Computed properties of ZrMo2W3 (Amm2)

ZrMo2W3 was built from VW5 (Cmmm) by replacing V by Zr, then replacing 40% of the W by Mo in an ordered pattern.

Method
r2SCAN: meta-GGA DFT (our DFT code), gave the structure
HSE06: hybrid DFT (our DFT code), relaxed for itself
PBEsol: plane-wave DFT (our DFT code), relaxed for itself
PET-OMAD-S: machine-learned potential, relaxed for itself

Computing times, on virtual CPUs of a shared AMD EPYC server
Method | k-points | One run
r2SCAN (our DFT code) | 8×8×11 | 82 s on 1 CPU
PBEsol (our DFT code) | 8×8×11 | 56 s on 1 CPU
SCAN (VASP) | 8×8×11 | not given
HSE06 (our DFT code) | 7×7×9 | 58 s on 6 CPUs
PET-OMAD-S | n/a | under 1 s on 1 CPU
One run is the wall time to compute the 6-atom cell from scratch, at fixed geometry with those k-points, plus any analysis of its bands, orbitals and charges, which differs between methods.

HSE06 tends to make a metal's bands too wide and its moments too large, so a GGA is often nearer to measurement. The density of states is a broadened average over interpolated bands, and can be 20% or more from the value at the Fermi level itself.

Structure
{"space_group": "Amm2 (No. 38)", "abc_angstrom": [3.198, 4.553, 13.653], "angles": [90, 90, 90], "sites": [["Zr", "2a", 0, 0, 0.0008], ["Mo", "2b", 0.5, 0, 0.4998], ["W", "2a", 0, 0, 0.3319], ["W", "2a", 0, 0, 0.6676], ["Mo", "2b", 0.5, 0, 0.1727], ["W", "2b", 0.5, 0, 0.8272]]}

Properties
Property | r2SCAN | HSE06 | PBEsol | PET-OMAD-S
Formation energy (eV/atom) | 0.013 | 0.032 | −0.010 | 0.013
Volume per atom (Å³) | 16.57 | 16.40 | 16.25 | 16.26
Bulk modulus (GPa) | n/a | n/a | 255 | 233
Density of states within 0.4 eV of E_F (states/eV per atom) | 0.53 | 0.44 | 0.55 | n/a
Shear modulus (GPa) | n/a | n/a | 110 | 86
Debye temperature from elasticity (K) | n/a | n/a | 366 | 325

It has no band gap in r2SCAN, and the states at the Fermi level are mainly Mo d and W d. It has none in HSE06 either.

Stability
At 0 K, r2SCAN finds no imaginary vibration at the zone centre. Its r2SCAN energy of mixing from ZrW5 and ZrMo5 in the Cmmm structure is −31 meV/atom.